Relaxed structures: MgHgS2

In MgHgS2, a fraction x of the S atoms was replaced by Se. Every composition used one cell of 12 atoms with 6 of these sites, and the atoms and the lattice relaxed.

Mg3Hg3Se5S (Cm), relaxed in PBE (Quantum ESPRESSO):
{"group": "Cm", "cell": {"a": 7.48, "b": 12.961, "c": 7.392, "beta": 109.69}, "sites": [["Hg", "2a", 0.34, 0, 0.0019], ["Hg", "4b", 0.3306, 0.3392, 0.0002], ["Mg", "2a", 0.3306, 0.5, 0.4903], ["Mg", "4b", 0.3356, 0.1669, 0.5084], ["S", "2a", 0.2103, 0.5, 0.1342], ["Se", "2a", 0.2029, 0, 0.6126], ["Se", "4b", 0.2045, 0.3351, 0.6119], ["Se", "4b", 0.2124, 0.1678, 0.135]]}
